Relaxed structures: SbNbS4

Sheets with different numbers of (100) layers were taken from layered SbNbS4, stacked as in the bulk. Indices refer to the conventional cell of the ordered crystal (P2/m). Each sheet stands free in vacuum, and its atoms and in-plane lattice relaxed.

A sheet of SbNbS4 (P2/m), 1 layer, relaxed in PBE+D3(BJ):
6
Lattice="6.4886 0 0 0 3.5616 0 0 0 15.9095" pbc="T T F"
S 2.212 0 6.535
S 5.21 1.781 6.494
Sb 0 0 7.955
Nb 3.244 1.781 7.955
S 4.277 0 9.375
S 1.278 1.781 9.416

A sheet of SbNbS4 (P2/m), 2 layers, relaxed in PBE+D3(BJ):
12
Lattice="6.506 0 0 0 3.5557 0 0 0 21.466" pbc="T T F"
S 2.227 0 6.536
S 5.191 1.778 6.46
Sb 6.467 0 7.842
Nb 3.192 1.778 8.033
S 4.288 0 9.368
S 1.254 1.778 9.388
S 2.402 0 12.098
S 5.437 1.778 12.078
Nb 3.498 1.778 13.433
Sb 0.223 0 13.624
S 4.463 0 14.93
S 1.499 1.778 15.006

A sheet of SbNbS4 (P2/m), 3 layers, relaxed in PBE+D3(BJ):
18
Lattice="6.5056 0 0 0 3.5543 0 0 0 27.0225" pbc="T T F"
S 2.228 0 6.53
S 5.191 1.777 6.454
Sb 6.467 0 7.834
Nb 3.19 1.777 8.033
S 4.287 0 9.362
S 1.255 1.777 9.386
S 2.405 0 12.093
S 5.404 1.777 12.057
Sb 0.184 0 13.511
Nb 3.437 1.777 13.511
S 4.469 0 14.929
S 1.47 1.777 14.965
S 5.619 1.777 17.636
S 2.587 0 17.66
Nb 3.684 1.777 18.99
Sb 0.407 0 19.189
S 4.646 0 20.492
S 1.682 1.777 20.568
